Relaxed structures: SnPtS2Se2

In a sheet of SnPtS2Se2, a fraction x of the Se atoms was replaced by Te. Every composition used one cell of 12 atoms with 4 of these sites, and the atoms and the in-plane lattice relaxed.

A sheet of Sn2Pt2S4TeSe3, relaxed in PBEsol (GPAW):
12
Lattice="6.3617 3.6937 0 -6.3617 3.6937 0 0 0 16.1761" pbc="T T F"
Te -1.199 5.54 6.323
Se -1.178 1.847 6.581
S -4.114 3.69 6.87
S 2.247 3.697 6.87
Sn 0.014 0.015 8.127
Pt -3.18 1.847 8.098
Pt 3.168 1.847 8.086
Sn 0.014 3.679 8.127
S -2.261 3.702 9.32
S 4.101 3.685 9.32
Se 1.187 1.847 9.683
Se 1.2 5.54 9.651

A sheet of SnPtS2TeSe, relaxed in PBEsol (GPAW):
12
Lattice="6.3987 3.7199 0 -6.3987 3.7199 0 0 0 16.2115" pbc="T T F"
Te -1.208 5.58 6.297
Se -1.192 1.86 6.588
S -4.133 3.724 6.895
S 2.266 3.716 6.895
Sn 0 0 8.106
Pt -3.199 1.86 8.106
Pt 3.199 1.86 8.106
Sn 0 3.72 8.106
S -2.266 3.724 9.317
S 4.133 3.716 9.317
Se 1.192 5.58 9.623
Te 1.208 1.86 9.915

A sheet of Sn2Pt2S4Te3Se, relaxed in PBEsol (GPAW):
12
Lattice="6.4479 3.7402 0 -6.4479 3.7402 0 0 0 16.2469" pbc="T T F"
Te -1.212 1.87 6.351
Te -1.212 5.61 6.401
S -4.177 3.735 6.925
S 2.271 3.745 6.925
Pt 3.209 1.87 8.119
Pt 3.221 5.61 8.125
Sn 0.02 0.017 8.174
Sn 0.02 3.723 8.174
S -2.296 3.741 9.325
S 4.151 3.739 9.325
Se 1.208 1.87 9.693
Te 1.245 5.61 9.946

A sheet of SnPtS2Te2, relaxed in PBEsol (GPAW):
12
Lattice="6.5455 3.7106 0 -6.5455 3.7106 0 0 0 16.2823" pbc="T T F"
Te -1.28 1.855 6.346
Te -1.28 5.566 6.346
S -4.228 3.711 6.936
S 2.317 3.711 6.936
Sn 0 0 8.141
Pt -3.273 1.855 8.141
Pt 3.273 1.855 8.141
Sn 0 3.711 8.141
S -2.317 3.711 9.346
S 4.228 3.711 9.346
Te 1.28 1.855 9.936
Te 1.28 5.566 9.936
